Relaxed structures: Ba2ZnS3

Biaxial strain was applied to Ba2ZnS3 in the (001) plane. Positive strain is tensile. The atoms and the rest of the lattice relaxed, so that the only stress is the imposed one.

Ba2ZnS3 (Pnma), relaxed in PBE (VASP):
{"group": "Pnma", "cell": {"a": 12.166, "b": 4.258, "c": 12.743}, "sites": [["Ba", "4c", 0.0099, 0.75, 0.8248], ["Ba", "4c", 0.1737, 0.75, 0.483], ["S", "4c", 0.0604, 0.25, 0.6399], ["S", "4c", 0.1353, 0.75, 0.0543], ["S", "4c", 0.2251, 0.25, 0.2925], ["Zn", "4c", 0.2446, 0.25, 0.6969]]}

Ba2ZnS3 (Pnma), -0.5% biaxial strain in the (001) plane, relaxed in PBE (VASP):
{"group": "Pnma", "cell": {"a": 12.105, "b": 4.237, "c": 12.791}, "sites": [["Ba", "4c", 0.0101, 0.75, 0.8248], ["Ba", "4c", 0.1735, 0.75, 0.4829], ["S", "4c", 0.0599, 0.25, 0.6401], ["S", "4c", 0.1353, 0.75, 0.0543], ["S", "4c", 0.2248, 0.25, 0.2928], ["Zn", "4c", 0.2448, 0.25, 0.697]]}

Ba2ZnS3 (Pnma), -1% biaxial strain in the (001) plane, relaxed in PBE (VASP):
{"group": "Pnma", "cell": {"a": 12.044, "b": 4.216, "c": 12.84}, "sites": [["Ba", "4c", 0.0104, 0.75, 0.8248], ["Ba", "4c", 0.1733, 0.75, 0.4829], ["S", "4c", 0.0595, 0.25, 0.6402], ["S", "4c", 0.1354, 0.75, 0.0543], ["S", "4c", 0.2244, 0.25, 0.2931], ["Zn", "4c", 0.2449, 0.25, 0.6972]]}

Ba2ZnS3 (Pnma), -1.5% biaxial strain in the (001) plane, relaxed in PBE (VASP):
{"group": "Pnma", "cell": {"a": 11.984, "b": 4.194, "c": 12.889}, "sites": [["Ba", "4c", 0.0107, 0.75, 0.8249], ["Ba", "4c", 0.1732, 0.75, 0.4829], ["S", "4c", 0.0591, 0.25, 0.6403], ["S", "4c", 0.1353, 0.75, 0.0542], ["S", "4c", 0.224, 0.25, 0.2934], ["Zn", "4c", 0.2451, 0.25, 0.6973]]}

Ba2ZnS3 (Pnma), -1.5% biaxial strain in the (001) plane, other dimensions held, relaxed in PBE (VASP):
{"group": "Pnma", "cell": {"a": 11.984, "b": 4.194, "c": 12.743}, "sites": [["Ba", "4c", 0.0111, 0.75, 0.8255], ["Ba", "4c", 0.1732, 0.75, 0.4829], ["S", "4c", 0.0591, 0.25, 0.6403], ["S", "4c", 0.1351, 0.75, 0.0533], ["S", "4c", 0.2236, 0.25, 0.2931], ["Zn", "4c", 0.2452, 0.25, 0.6973]]}
